Relaxed structures: SnGe2N4

In SnGe2N4, one Ge atom in 12 (site 1 of 2) was replaced by Ga or Sb. All runs used one cell of 42 atoms, in which the atoms and the lattice relaxed.

Ga substituting for Ge (site 1 of 2) in SnGe2N4 (P21/m), 1 in 12, spin-polarized, relaxed in PBEsol:
42
Lattice="-8.2979 0.0798 0 4.0791 7.2641 0 0 0 -9.5626" pbc="T T T"
N -4.259 2.555 -8.55
N 2.658 5.062 -8.578
Sn -2.711 1.227 -8.516
Ge -5.97 1.869 -8.525
N -1.056 2.444 -8.534
Ge -3.979 4.386 -8.541
N -1.637 7.312 -8.525
N -2.821 0.05 -6.931
N -6.83 2.32 -6.931
Ge -0.246 2.963 -6.931
N -3.142 4.842 -6.931
N 0.005 4.771 -6.931
Ga 1.784 5.481 -6.931
Sn -1.509 6.114 -6.931
Sn -2.711 1.227 -5.346
Ge -5.97 1.869 -5.337
N -1.056 2.444 -5.328
N -4.259 2.555 -5.312
Ge -3.979 4.386 -5.321
N 2.658 5.062 -5.284
N -1.637 7.312 -5.336
N -2.755 0.026 -3.739
N -6.829 2.314 -3.738
Ge -0.233 2.966 -3.744
N -3.076 4.819 -3.734
N 0.061 4.791 -3.74
Ge 1.785 5.493 -3.743
Sn -1.484 6.124 -3.745
N -5.653 0.054 -2.15
Sn -2.711 1.235 -2.15
Ge -5.968 1.865 -2.15
N -1.059 2.458 -2.15
N -4.258 2.561 -2.15
Ge -3.953 4.385 -2.15
N 2.655 5.083 -2.15
N -2.755 0.026 -0.56
N -6.829 2.314 -0.561
Ge -0.233 2.966 -0.556
N -3.076 4.819 -0.565
N 0.061 4.791 -0.559
Ge 1.785 5.493 -0.556
Sn -1.484 6.124 -0.554

Ga substituting for Ge (site 1 of 2) in SnGe2N4 (P21/m), 1 in 12, spin-polarized, relaxed in r2SCAN (doubtful):
42
Lattice="-8.297 0.0659 0 4.0908 7.2681 0 0 0 -9.5587" pbc="T T T"
N 2.645 5.058 -8.578
Sn -2.685 1.237 -8.514
Ge -5.959 1.84 -8.521
N -4.257 2.54 -8.543
N -1.036 2.462 -8.532
Ge -4 4.37 -8.538
N -1.615 7.291 -8.522
N -2.761 0.071 -6.928
N -6.819 2.292 -6.928
Ge -0.223 2.962 -6.928
N -3.167 4.831 -6.928
N 0.006 4.774 -6.928
Ga 1.786 5.498 -6.928
Sn -1.537 6.092 -6.928
Sn -2.685 1.237 -5.342
Ge -5.959 1.84 -5.335
N -4.257 2.54 -5.314
N -1.036 2.462 -5.324
Ge -4 4.37 -5.318
N 2.645 5.058 -5.278
N -1.615 7.291 -5.334
N -2.706 0.043 -3.736
N -6.816 2.285 -3.737
Ge -0.204 2.976 -3.743
N -3.104 4.813 -3.732
N 0.067 4.799 -3.75
Ge 1.782 5.509 -3.742
Sn -1.504 6.099 -3.743
Sn -2.68 1.247 -2.149
Ge -5.955 1.836 -2.149
N -4.254 2.545 -2.149
N -1.037 2.482 -2.149
Ge -3.976 4.369 -2.149
N 2.639 5.078 -2.149
N -1.564 7.296 -2.149
N -2.706 0.043 -0.561
N -6.816 2.285 -0.56
Ge -0.204 2.976 -0.554
N -3.104 4.813 -0.565
Ge 1.782 5.509 -0.555
Sn -1.504 6.099 -0.555
N 0.067 4.799 -0.548

Sb substituting for Ge (site 1 of 2) in SnGe2N4 (P21/m), 1 in 12, relaxed in PBEsol:
42
Lattice="-8.3382 0.0619 0 4.115 7.2535 0 0 0 -9.6884" pbc="T T T"
N 2.754 5.109 -8.813
Sn -2.727 1.207 -8.654
N -1.035 2.375 -8.656
Ge -3.934 4.327 -8.694
N -5.768 0.047 -8.634
Ge -5.984 1.872 -8.648
N -4.268 2.526 -8.645
N -2.776 0.032 -7.022
N -6.812 2.442 -7.022
Ge -0.284 2.901 -7.022
N -0.113 4.738 -7.022
N -3.237 4.855 -7.022
Sb 1.8 5.326 -7.022
Sn -1.621 6.121 -7.022
N -5.768 0.047 -5.41
Sn -2.727 1.207 -5.39
Ge -5.984 1.872 -5.396
N -1.035 2.375 -5.388
N -4.268 2.526 -5.399
Ge -3.934 4.327 -5.35
N 2.754 5.109 -5.231
N -2.843 0.021 -3.769
N -6.831 2.326 -3.787
Ge -0.218 2.949 -3.786
N -3.041 4.787 -3.772
N 0.073 4.769 -3.801
Sn -1.455 6.122 -3.792
Ge 1.769 5.483 -3.721
Sn -2.721 1.254 -2.178
Ge -5.975 1.866 -2.178
N -1.022 2.409 -2.178
N -4.273 2.56 -2.178
Ge -3.941 4.368 -2.178
N 2.71 5.113 -2.178
N -1.633 7.294 -2.178
N -2.843 0.021 -0.587
N -6.831 2.326 -0.569
Ge -0.218 2.949 -0.569
N -3.041 4.787 -0.583
N 0.073 4.769 -0.555
Ge 1.769 5.483 -0.635
Sn -1.455 6.122 -0.564

Sb substituting for Ge (site 1 of 2) in SnGe2N4 (P21/m), 1 in 12, relaxed in r2SCAN:
42
Lattice="-8.3377 0.0566 0 4.1194 7.26 0 0 0 -9.6831" pbc="T T T"
N 2.725 5.09 -8.81
Sn -2.707 1.234 -8.653
N -1.027 2.416 -8.651
Ge -3.965 4.32 -8.689
Ge -5.982 1.843 -8.642
N -4.276 2.519 -8.641
N -1.623 7.283 -8.629
N -2.709 0.068 -7.018
N -6.821 2.375 -7.018
Ge -0.258 2.915 -7.018
N -0.097 4.752 -7.018
N -3.265 4.852 -7.018
Sb 1.8 5.372 -7.018
Sn -1.64 6.1 -7.018
Sn -2.707 1.234 -5.384
Ge -5.982 1.843 -5.394
N -1.027 2.416 -5.385
N -4.276 2.519 -5.395
N -1.623 7.283 -5.407
Ge -3.965 4.32 -5.347
N 2.725 5.09 -5.226
N -2.772 0.045 -3.769
N -6.833 2.289 -3.784
Ge -0.195 2.963 -3.783
N -3.08 4.791 -3.771
N 0.077 4.783 -3.793
Sn -1.482 6.099 -3.79
Ge 1.765 5.507 -3.718
Sn -2.7 1.269 -2.177
Ge -5.97 1.839 -2.177
N -1.014 2.444 -2.177
N -4.277 2.55 -2.177
Ge -3.971 4.358 -2.177
N 2.687 5.105 -2.177
N -1.599 7.28 -2.177
N -2.772 0.045 -0.584
N -6.833 2.289 -0.569
Ge -0.195 2.963 -0.57
N -3.08 4.791 -0.583
N 0.077 4.783 -0.56
Ge 1.765 5.507 -0.635
Sn -1.482 6.099 -0.564
